ZrVC2 (P63/mmc)

ZrVC2 was modelled from TiVC2 (P63/mmc) by replacing Ti by Zr.

Our DFT code relaxed the cell in r2SCAN, with our DFT code's soft PAW datasets, plane waves to 500 eV, Gaussian smearing of 0.1 eV. A copy was also relaxed with PBEsol (our DFT code).

Computing times, on virtual CPUs of a shared AMD EPYC server
Method | k-points | One run
r2SCAN (our DFT code) | 14×14×4 | 35 s on 1 CPU
r2SCAN (GPAW) | 14×14×4 | not given
PBEsol (our DFT code) | 14×14×4 | 21 s on 1 CPU
MGGAC (VASP) | 14×14×4 | not given
rSCAN (GPAW) | 14×14×4 | not given
HSE06 (our DFT code) | 11×11×3 | 32 s on 4 CPUs
One run is the wall time to compute the 8-atom cell from scratch, at fixed geometry with those k-points, plus any analysis of its bands, orbitals and charges, which differs between methods.

The formation energy's elemental references include diamond-cubic C. The resistivity is only the part that phonons cause in a perfect, ordered crystal, by the Boltzmann equation with harmonic phonons and no thermal expansion. In tests, half of 74 compounds measured 1.1 to 2 times r2SCAN's value, or 1.2 to 2.1 times PBEsol's, in part from their defects. A quarter measured more, carbides often several times as much, and a few about a third less than was computed. The mean over directions is the inverse of the mean conductivity, and is near a polycrystal's value.

Property | Method and value
Formation energy (eV/atom) | r2SCAN gives −0.694, PBEsol gives −0.652
Volume per atom (Å³) | r2SCAN gives 10.84, PBEsol gives 10.62
Resistivity from phonons at 300 K (mean over directions), in μΩ cm | PBEsol gives 14.9
Bulk modulus (GPa) | PBEsol gives 259

It has no band gap in r2SCAN, and the states at the Fermi level are mainly V d and Zr d. It has none in HSE06 either.

At 0 K, PBEsol finds no imaginary vibration in a supercell of 400 atoms, though the machine-learned potential MACE-MPA-0 finds it unstable, with imaginary vibration in a supercell of 32 atoms (down to 57i cm⁻¹).

The crystal is hexagonal (P63/mmc). Its primitive cell in extended XYZ format, in Å:
8
Lattice="3.2763 0 0 -1.6382 2.8374 0 0 0 9.3321" pbc="T T T"
C 0 1.892 6.187
C 1.638 0.946 3.145
C 1.638 0.946 1.521
C 0 1.892 7.811
Zr 0 0 0
Zr 0 0 4.666
V 0 1.892 2.333
V 1.638 0.946 6.999